Relaxed structures: Au3CuGa2

Films of Au3CuGa2 were cut with (001) or (010) faces. Each has the bulk's composition, and bare surfaces. Indices refer to the conventional cell of the ordered crystal (Pmmn). On the tetragonal axes of the simpler crystal in which Cu and Ga aren't told apart, (001) is of the type {001} and (010) is of the type {100}. The in-plane lattice was held at the bulk's, and all atoms relaxed.

Au3CuGa2 (Pmmn), relaxed in PBEsol (GPAW):
{"group": "Pmmn", "origin": 2, "cell": {"a": 3.309, "b": 10.708, "c": 5.425}, "sites": [["Au", "2a", 0.25, 0.25, 0.6233], ["Au", "4e", 0.25, 0.5793, 0.6671], ["Cu", "2a", 0.25, 0.25, 0.1226], ["Ga", "4e", 0.25, 0.5968, 0.1432]]}

The (001) surface of Au3CuGa2 (Pmmn), 10.8 Å film, relaxed in r2SCAN (VASP):
24
Lattice="3.414 0 0 0 10.7477 0 0 0 22.4395" pbc="T T F"
Au 1.707 5.374 6.596
Au 1.707 1.546 6.94
Au 1.707 9.202 6.94
Ga 0 3.497 7.24
Ga 0 7.251 7.24
Cu 0 0 8.123
Cu 1.707 5.374 9.139
Ga 1.707 1.654 9.576
Ga 1.707 9.093 9.576
Au 0 3.579 9.926
Au 0 7.169 9.926
Au 0 0 10.732
Au 1.707 5.374 11.707
Au 1.707 1.795 12.514
Au 1.707 8.953 12.514
Ga 0 3.72 12.863
Ga 0 7.028 12.863
Cu 0 0 13.301
Cu 1.707 5.374 14.316
Ga 1.707 1.877 15.2
Ga 1.707 8.871 15.2
Au 0 3.828 15.5
Au 0 6.92 15.5
Au 0 0 15.843

The (001) surface of Au3CuGa2 (Pmmn), 10.8 Å film, relaxed in PBEsol (GPAW):
24
Lattice="3.3092 0 0 0 10.7078 0 0 0 22.4395" pbc="T T F"
Au 1.655 5.354 6.541
Au 1.655 1.531 6.826
Au 1.655 9.176 6.826
Ga 0 3.497 7.347
Ga 0 7.211 7.347
Cu 0 0 8.108
Cu 1.655 5.354 9.101
Ga 1.655 1.626 9.467
Ga 1.655 9.081 9.467
Au 0 3.545 10.035
Au 0 7.163 10.035
Au 0 0 10.74
Au 1.655 5.354 11.7
Au 1.655 1.809 12.404
Au 1.655 8.899 12.404
Ga 0 3.728 12.972
Ga 0 6.98 12.972
Cu 0 0 13.338
Cu 1.655 5.354 14.332
Ga 1.655 1.857 15.092
Ga 1.655 8.851 15.092
Au 0 3.823 15.614
Au 0 6.885 15.614
Au 0 0 15.898

The (010) surface of Au3CuGa2 (Pmmn), 10.7 Å film, relaxed in r2SCAN (VASP):
12
Lattice="5.3463 0 0 0 3.414 0 0 0 21.97" pbc="T T F"
Au 1.743 0 6.642
Ga 4.574 0 6.604
Au 3.382 1.707 8.21
Cu 0.673 1.707 8.411
Ga 4.548 0 9.907
Au 1.771 0 10.171
Au 3.576 1.707 11.799
Ga 0.798 1.707 12.062
Cu 4.673 0 13.559
Au 1.964 0 13.759
Au 3.603 1.707 15.328
Ga 0.773 1.707 15.366

The (010) surface of Au3CuGa2 (Pmmn), 10.7 Å film, relaxed in PBEsol (GPAW):
12
Lattice="5.4254 0 0 0 3.3092 0 0 0 21.97" pbc="T T F"
Au 1.789 0 6.632
Ga 4.669 0 6.625
Au 3.401 1.655 8.256
Cu 0.654 1.655 8.396
Ga 4.649 0 9.922
Au 1.812 0 10.17
Au 3.613 1.655 11.799
Ga 0.777 1.655 12.048
Cu 4.771 0 13.574
Au 2.025 0 13.714
Ga 0.756 1.655 15.345
Au 3.636 1.655 15.338
